Crystal record: CuSi2 (I4/mcm)

The starting structure is that of Al2Cu (I4/mcm), with Al replaced by Si.

The geometry is from PBEsol (420 eV cutoff) under symmetry constraints. Values from the machine-learned potential PET-OMat-S and r2SCAN follow a separate relaxation.

Computing times, on virtual CPUs of a shared Intel Xeon (Granite Rapids) server
Method | k-points | One run
PBEsol | 10×10×10 | 57 s on 1 CPU
r2SCAN | 10×10×10 | 2 min on 1 CPU
PET-OMat-S | n/a | under 1 s on 1 CPU
One run is the wall time to compute the 6-atom cell from scratch, at fixed geometry with those k-points, plus any analysis of its bands, orbitals and charges, which differs between methods.

The density of states is a broadened average over interpolated bands, and can be 20% or more from the value at the Fermi level itself. PBEsol: This metal's phonons change too much with the k-mesh or smearing to give.

Method | Formation energy (eV/atom) | Volume per atom (Å³) | Bulk modulus (GPa) | Density of states at E_F (states/eV per atom)
PBEsol | 0.181 | 13.53 | n/a | 0.41
PET-OMat-S | 0.252 | 14.04 | 105 | n/a
r2SCAN | 0.394 | 13.65 | n/a | 0.39

It has no band gap in PBEsol.

At 0 K, PBEsol finds it unstable, with imaginary vibration at the zone centre (down to 40i cm⁻¹). In PBEsol it is unstable against its elements.

The crystal is tetragonal (I4/mcm). Its primitive cell in POSCAR format:
CuSi2
1.0
-2.8824 2.8824 2.4421
2.8824 -2.8824 2.4421
2.8824 2.8824 -2.4421
Si Cu
4 2
Direct
0.8509 0.6491 0.5
0.6491 0.1491 0.7982
0.3509 0.8509 0.2018
0.1491 0.3509 0.5
0.25 0.25 0
0.75 0.75 0